Monoclinic Bi2CS from first principles

This crystal was modelled from Bi2CTe (Cm; itself made from BiSb by substitution) by replacing Te by S.

The geometry is from PBE (VASP, 520 eV cutoff) under symmetry constraints.

Computing times, on virtual CPUs of a shared server
Method | k-points | One run
PBE (VASP) | 10×10×5 | 2.3 min on 2 CPUs
One run is the wall time to compute the 4-atom cell from scratch, at fixed geometry with those k-points, plus any analysis of its bands, orbitals and charges, which differs between methods.

The formation energy's elemental references include diamond-cubic C and the S8 molecule. A review of the runs doubts the volume per atom and formation energy from SevenNet-l3i5, as this method may have relaxed the cell to another structure than the given one.

{"space_group": "Cm (No. 8)", "abc_angstrom": [6.931, 3.813, 7.006], "angles": [90, 108.98, 90], "sites": [["C", "2a", 0.1529, 0, 0.3722], ["S", "2a", 0.644, 0, 0.8742], ["Bi", "2a", 0.3734, 0, 0.1687], ["Bi", "2a", 0.8298, 0, 0.5848]]}

Bi has 3 C at 2.41 to 3.07 and 3 S at 2.73 to 3.21 Å.

The machine-learned potential SevenNet-l3i5 relaxes the crystal into a higher symmetry, or very nearly so. In PBE it is unstable against its elements.

Method | Formation energy (eV/atom) | Volume per atom (Å³)
PBE | 0.626 | 21.89

It has no band gap in PBE.